Relaxed structures: InGaSSe

Biaxial strain was applied to InGaSSe in the (0001) plane. Positive strain is tensile. Indices refer to the conventional cell of the ordered crystal (P-6m2). The atoms and the rest of the lattice relaxed, so that the only stress is the imposed one.

InGaSSe (P-6m2), relaxed in PBE+D3(BJ):
{"group": "P-6m2", "cell": {"a": 3.808, "c": 16.108}, "sites": [["Ga", "2h", "1/3", "2/3", 0.4238], ["In", "2i", "2/3", "1/3", 0.0862], ["S", "2g", 0, 0, 0.3629], ["Se", "2h", "1/3", "2/3", 0.1737]]}

InGaSSe (P-6m2), -1.5% biaxial strain in the (0001) plane, relaxed in PBE+D3(BJ):
{"group": "P-6m2", "cell": {"a": 3.751, "c": 16.273}, "sites": [["Ga", "2h", "1/3", "2/3", 0.4246], ["In", "2i", "2/3", "1/3", 0.0853], ["S", "2g", 0, 0, 0.3626], ["Se", "2h", "1/3", "2/3", 0.1738]]}

InGaSSe (P-6m2), -0.75% biaxial strain in the (0001) plane, relaxed in PBE+D3(BJ):
{"group": "P-6m2", "cell": {"a": 3.78, "c": 16.192}, "sites": [["Ga", "2h", "1/3", "2/3", 0.4242], ["In", "2i", "2/3", "1/3", 0.0857], ["S", "2g", 0, 0, 0.3627], ["Se", "2h", "1/3", "2/3", 0.1737]]}

InGaSSe (P-6m2), +0.75% biaxial strain in the (0001) plane, relaxed in PBE+D3(BJ):
{"group": "P-6m2", "cell": {"a": 3.837, "c": 16.021}, "sites": [["Ga", "2h", "1/3", "2/3", 0.4233], ["In", "2i", "2/3", "1/3", 0.0868], ["S", "2g", 0, 0, 0.363], ["Se", "2h", "1/3", "2/3", 0.1737]]}

InGaSSe (P-6m2), +1.5% biaxial strain in the (0001) plane, relaxed in PBE+D3(BJ):
{"group": "P-6m2", "cell": {"a": 3.865, "c": 15.929}, "sites": [["Ga", "2h", "1/3", "2/3", 0.4228], ["In", "2i", "2/3", "1/3", 0.0873], ["S", "2g", 0, 0, 0.3632], ["Se", "2h", "1/3", "2/3", 0.1737]]}

InGaSSe (P-6m2), +1.5% biaxial strain in the (0001) plane, other dimensions held, relaxed in PBE+D3(BJ):
{"group": "P-6m2", "cell": {"a": 3.865, "c": 16.108}, "sites": [["Ga", "2h", "1/3", "2/3", 0.4235], ["In", "2i", "2/3", "1/3", 0.0865], ["S", "2g", 0, 0, 0.3643], ["Se", "2h", "1/3", "2/3", 0.1722]]}
